Computed properties of Ba2CoNiSe4 (P4mm)

This crystal was derived from Ba2CoNiS4 (P4mm) by replacing S by Se.

How was it computed?
The geometry is from PBE (Quantum ESPRESSO, 70 Ry cutoff) under symmetry constraints. Single-point runs followed with r2SCAN (VASP). Values from the machine-learned potential SevenNet-l3i5 and PBEsol (VASP) follow a separate relaxation.

Computing times, on virtual CPUs of a shared server
Method | k-points | One run
PBE (Quantum ESPRESSO) | 9×9×5 | 5.2 min on 16 CPUs
PBEsol (VASP) | 9×9×5 | not given
r2SCAN (VASP) | 9×9×5 | not given
SevenNet-l3i5 | n/a | under 1 s on 1 CPU
One run is the wall time to compute the 8-atom cell from scratch, at fixed geometry with those k-points, plus any analysis of its bands, orbitals and charges, which differs between methods.

The density of states is a broadened average over interpolated bands, and can be 20% or more from the value at the Fermi level itself. The spins were started parallel, and another order may lie lower.

What does the calculation predict?
Formation energy (eV/atom): PBE gives −1.111, SevenNet-l3i5 gives −1.124, PBEsol gives −1.114
Spin moment per atom (μB): PBE gives 0.07, r2SCAN gives 0.29, PBEsol gives 0.00
Volume per atom (Å³): PBE gives 24.52, SevenNet-l3i5 gives 24.71, PBEsol gives 23.35
Bulk modulus (GPa): SevenNet-l3i5 gives 47
Density of states at E_F (states/eV per atom): PBE gives 0.65, r2SCAN gives 0.57, PBEsol gives 0.60

It has no band gap in PBE, and the states at the Fermi level are mainly Co d and Ni d. Local-orbital PBE in the program CP2K has no result, as it failed a test of convergence.

What is known of its stability?
At 0 K, SevenNet-l3i5 finds no imaginary vibration in a supercell of 32 atoms.

Where are the atoms?
The crystal is tetragonal (P4mm). Its primitive cell in extended XYZ format, in Å:
8
Lattice="4.5852 0 0 0 4.5852 0 0 0 9.3305" pbc="T T T"
Se 2.293 2.293 7.892
Se 0 0 1.405
Se 2.293 0 4.685
Se 0 2.293 4.685
Co 2.293 2.293 5.522
Ni 0 0 3.813
Ba 2.293 2.293 1.891
Ba 0 0 7.429